Relaxed structures: HfTiSi2

In HfTiSi2, every Hf atom was replaced by Zr, Nb or Ta. Each began in the structure of HfTiSi2, and the atoms and the lattice relaxed within its symmetry.

NbTiSi2 (Cmmm), relaxed in LDA (SIESTA):
{"group": "Cmmm", "cell": {"a": 3.525, "b": 4.452, "c": 7.469}, "sites": [["Nb", "2b", 0, 0.5, 0], ["Si", "4k", 0, 0, 0.2573], ["Ti", "2c", 0, 0.5, 0.5]]}

NbTiSi2 (Cmmm), held on the lattice of HfTiSi2, relaxed in PBEsol (GPAW):
{"group": "Cmmm", "cell": {"a": 3.749, "b": 4.413, "c": 7.58}, "sites": [["Nb", "2b", 0, 0.5, 0], ["Si", "4k", 0, 0, 0.2555], ["Ti", "2c", 0, 0.5, 0.5]]}

NbTiSi2 (Cmmm), held on the lattice of HfTiSi2, relaxed in PBE (VASP):
{"group": "Cmmm", "cell": {"a": 3.776, "b": 4.509, "c": 7.594}, "sites": [["Nb", "2b", 0, 0.5, 0], ["Si", "4k", 0, 0, 0.2554], ["Ti", "2c", 0, 0.5, 0.5]]}

NbTiSi2 (Cmmm), held on the lattice of HfTiSi2, relaxed in LDA (SIESTA):
{"group": "Cmmm", "cell": {"a": 3.709, "b": 4.365, "c": 7.532}, "sites": [["Nb", "2b", 0, 0.5, 0], ["Si", "4k", 0, 0, 0.257], ["Ti", "2c", 0, 0.5, 0.5]]}
